Computed properties of Co2AgInSn4 (R-3m)

This crystal was built from Au2AgInSn4 (R-3m; itself made from Pd2AuIn by substitution) by replacing Au by Co.

Method
VASP relaxed the cell in PBEsol, with PBE PAW potentials (Co, Ag, In_d, Sn_d), a 450 eV cutoff, Gaussian smearing of 0.1 eV. A copy was also relaxed with r2SCAN (VASP).

Computing times, on virtual CPUs of a shared server
Method | k-points | One run
PBEsol (VASP) | 10×10×10 | 1.7 min on 8 CPUs
r2SCAN (VASP) | 10×10×10 | 3.3 min on 16 CPUs
One run is the wall time to compute the 8-atom cell from scratch, at fixed geometry with those k-points, plus any analysis of its bands, orbitals and charges, which differs between methods.

A machine-learned potential finds that this structure, once disturbed, distorts and gains at least 93 meV per atom. The density of states is a broadened average over interpolated bands, and can be 20% or more from the value at the Fermi level itself. The properties listed below are for a state with no moment on Co.

Structure
The crystal is trigonal (R-3m). Its primitive cell in POSCAR format:
Co2AgInSn4
1.0
-4.1495 0 0
2.0748 -3.5936 0
2.0748 1.1979 11.0817
Ag In Sn Co
1 1 4 2
Direct
0 0.5 0.5
0 0 0
0.7897 0.3948 0.1845
0.2439 0.122 0.3659
0.7561 0.878 0.6341
0.2103 0.6052 0.8155
0.5326 0.7663 0.2989
0.4674 0.2337 0.7011

Stability
In PBEsol it is unstable against its elements.

Properties
Property | PBEsol | r2SCAN
Formation energy (eV/atom) | 0.147 | n/a
Volume per atom (Å³) | 20.66 | 21.26
Density of states at E_F (states/eV per atom) | 0.54 | 0.50

It has no band gap in PBEsol. Local-orbital PBE in the program CP2K disagrees on the formation energy, giving 0.295 eV/atom. The machine-learned potential PET-OMat-S has no result, as it relaxes the crystal to another structure.